Ca3GeSe4 (Pm-3m)

Ca3GeSe4 was modelled from Ba3SnS4 (Pm-3m) by replacing Sn by Ge, then replacing S by Se, then replacing Ba by Ca.

Method
Structure relaxed by PBEsol in the program Quantum ESPRESSO. Also run on that structure: the hybrid PBE0 (VASP). Relaxed separately: the machine-learned potential PET-MAD-S 1.6.

Computing times, on virtual CPUs of a shared server
Method | k-points | One run
PBEsol (Quantum ESPRESSO) | 4×4×4 | 1.9 min on 1 CPU
PBE0 (VASP) | 2×2×2 | not given
PET-MAD-S 1.6 | n/a | under 1 s on 1 CPU
One run is the wall time to compute the 8-atom cell from scratch, at fixed geometry with those k-points, plus any analysis of its bands, orbitals and charges, which differs between methods.

A machine-learned potential finds that this structure, once disturbed, distorts and gains at least 24 meV per atom.

Structure
The crystal is cubic, Pm-3m (No. 221), with a = 5.809 Å. Its sites are Se 1a (0, 0, 0), 3c (0, 1/2, 1/2); Ge 1b (1/2, 1/2, 1/2); Ca 3d (0, 0, 1/2). Ca has 6 Se at 2.90 Å; Ge has 6 Se at 2.90 Å.

Properties
Property | PBEsol | PBE0 | PET-MAD-S 1.6
Band gap (eV) | 0.72 | 1.98 | n/a
Formation energy (eV/atom) | −1.563 | n/a | −1.772
Volume per atom (Å³) | 24.50 | n/a | 25.51
Bulk modulus (GPa) | 54 | n/a | 52
Shear modulus (GPa) | 34 | n/a | 33
Debye temperature from elasticity (K) | 318 | n/a | 319

In PBEsol the gap is direct; the valence edge is mainly Se p and Ge s; the conduction edge is mainly Ge p.

Stability
At 0 K, PET-MAD-S 1.6 finds it unstable, with imaginary vibration at the zone centre (down to 134i cm⁻¹).